Relaxed structures: ScAl2N3

The amount of C in ScAl2N3 was varied, by putting it in place of one N atom (next to 3 Al and 1 Sc) in cells of 48 and 12 atoms. In each cell the atoms and the lattice relaxed.

ScAl2N3 (P63mc), relaxed in r2SCAN:
{"group": "P6_3mc", "cell": {"a": 3.233, "c": 15.496}, "sites": [["Al", "2b", "1/3", "2/3", 0.3285], ["Al", "2b", "1/3", "2/3", 0.6723], ["N", "2b", "1/3", "2/3", 0.1369], ["N", "2b", "1/3", "2/3", 0.4499], ["N", "2b", "1/3", "2/3", 0.7948], ["Sc", "2b", "1/3", "2/3", 0.9977]]}

C substituting for N (next to 3 Al and 1 Sc) in ScAl2N3 (P63mc), 4.17% C, spin-polarized, relaxed in r2SCAN:
{"group": "P3m1", "cell": {"a": 6.498, "c": 15.433}, "sites": [["Al", "1a", 0, 0, 0.3276], ["Al", "1a", 0, 0, 0.6718], ["Al", "1c", "2/3", "1/3", 0.1716], ["Al", "1c", "2/3", "1/3", 0.8283], ["Al", "3d", 0.0001, 0.5, 0.672], ["Al", "3d", 0.1665, 0.333, 0.8282], ["Al", "3d", 0.1721, 0.3442, 0.1716], ["Al", "3d", 0.5006, 0.0012, 0.3284], ["C", "1a", 0, 0, 0.1412], ["N", "1a", 0, 0, 0.4499], ["N", "1a", 0, 0, 0.7947], ["N", "1c", "2/3", "1/3", 0.2948], ["N", "1c", "2/3", "1/3", 0.6371], ["N", "1c", "2/3", "1/3", 0.9504], ["N", "3d", 0, 0.5, 0.795], ["N", "3d", 0.0009, 0.5004, 0.1368], ["N", "3d", 0.1662, 0.3324, 0.9501], ["N", "3d", 0.1667, 0.3334, 0.6368], ["N", "3d", 0.1672, 0.3344, 0.2954], ["N", "3d", 0.5002, 0.0003, 0.4503], ["Sc", "1a", 0, 0, 0.9982], ["Sc", "1c", "2/3", "1/3", 0.4976], ["Sc", "3d", 0.0001, 0.5, 0.9972], ["Sc", "3d", 0.1666, 0.3332, 0.497]]}

C substituting for N (next to 3 Al and 1 Sc) in ScAl2N3 (P63mc), 4.17% C, spin-polarized, relaxed in PBEsol:
{"group": "P3m1", "cell": {"a": 6.505, "c": 15.34}, "sites": [["Al", "1a", 0, 0, 0.3271], ["Al", "1a", 0, 0, 0.671], ["Al", "1c", "2/3", "1/3", 0.1708], ["Al", "1c", "2/3", "1/3", 0.8281], ["Al", "3d", 0.0002, 0.5001, 0.6713], ["Al", "3d", 0.1664, 0.3327, 0.8282], ["Al", "3d", 0.1719, 0.3438, 0.1708], ["Al", "3d", 0.5007, 0.0015, 0.3282], ["C", "1a", 0, 0, 0.1421], ["N", "1a", 0, 0, 0.4506], ["N", "1a", 0, 0, 0.7949], ["N", "1c", "2/3", "1/3", 0.2951], ["N", "1c", "2/3", "1/3", 0.6368], ["N", "1c", "2/3", "1/3", 0.9513], ["N", "3d", 0.0001, 0.5, 0.7954], ["N", "3d", 0.0006, 0.5003, 0.1365], ["N", "3d", 0.166, 0.332, 0.9511], ["N", "3d", 0.1667, 0.3334, 0.6363], ["N", "3d", 0.1673, 0.3345, 0.2959], ["N", "3d", 0.5002, 0.0004, 0.4511], ["Sc", "1a", 0, 0, 0.999], ["Sc", "1c", "2/3", "1/3", 0.4974], ["Sc", "3d", 0.0001, 0.5, 0.997], ["Sc", "3d", 0.1665, 0.3331, 0.4967]]}

C substituting for N (next to 3 Al and 1 Sc) in ScAl2N3 (P63mc), 16.7% C, relaxed in r2SCAN:
12
Lattice="3.2414 0 0 -1.6207 2.8071 0 0 0 15.8933" pbc="T T T"
C 0 1.871 2.108
Al 1.621 0.936 2.908
N 1.621 0.936 4.806
Al 0 1.871 5.34
N 0 1.871 7.213
Sc 1.621 0.936 7.96
N 1.621 0.936 10.103
Al 0 1.871 10.664
N 0 1.871 12.554
Al 1.621 0.936 13.091
N 1.621 0.936 14.966
Sc 0 1.871 15.725

C substituting for N (next to 3 Al and 1 Sc) in ScAl2N3 (P63mc), 16.7% C, relaxed in PBEsol:
12
Lattice="3.2394 0 0 -1.6197 2.8054 0 0 0 15.8438" pbc="T T T"
C 0 1.87 2.092
Al 1.62 0.935 2.895
N 1.62 0.935 4.798
Al 0 1.87 5.325
N 0 1.87 7.204
Sc 1.62 0.935 7.936
N 1.62 0.935 10.065
Al 0 1.87 10.621
N 0 1.87 12.517
Al 1.62 0.935 13.048
N 1.62 0.935 14.929
Sc 0 1.87 15.675
